Crystal record: MoGeSi (Pmc21)

The starting structure is that of MoGe2 (Pnma), with 1/2 of the Ge replaced by Si in one ordered arrangement.

Structure relaxed by PBEsol in the program VASP. Relaxed separately: the machine-learned potential PET-OMAD-S.

Computing times, on virtual CPUs of a shared server
Method | k-points | One run
PBEsol (VASP) | 10×4×6 | not given
SCAN (GPAW) | 10×4×6 | 6.1 min on 8 CPUs
PET-OMAD-S | n/a | under 1 s on 1 CPU
One run is the wall time to compute the 12-atom cell from scratch, at fixed geometry with those k-points, plus any analysis of its bands, orbitals and charges, which differs between methods.

The density of states is a broadened average over interpolated bands, and can be 20% or more from the value at the Fermi level itself.

The crystal is orthorhombic (Pmc21). Its primitive cell in POSCAR format:
MoGeSi
1.0
3.3773 0 0
0 8.4528 0
0 0 6.1875
Si Ge Mo
4 4 4
Direct
0 0.3789 0.9305
0 0.6211 0.4305
0.5 0.2912 0.6411
0.5 0.7088 0.1411
0.5 0.1238 0.0614
0.5 0.8762 0.5614
0 0.2128 0.37
0 0.7872 0.87
0.5 0.5741 0.7489
0 0.9194 0.248
0.5 0.4259 0.2489
0 0.0806 0.748

Property | Method and value
Formation energy (eV/atom) | PBEsol gives −0.391, PET-OMAD-S gives −0.392
Volume per atom (Å³) | PBEsol gives 14.72, PET-OMAD-S gives 14.68
Bulk modulus (GPa) | PET-OMAD-S gives 179
Density of states within 0.4 eV of E_F (states/eV per atom) | PBEsol gives 0.12

It has no band gap in PBEsol, and the states at the Fermi level are mainly Mo d.

At 0 K, PET-OMAD-S finds no imaginary vibration in a supercell of 24 atoms.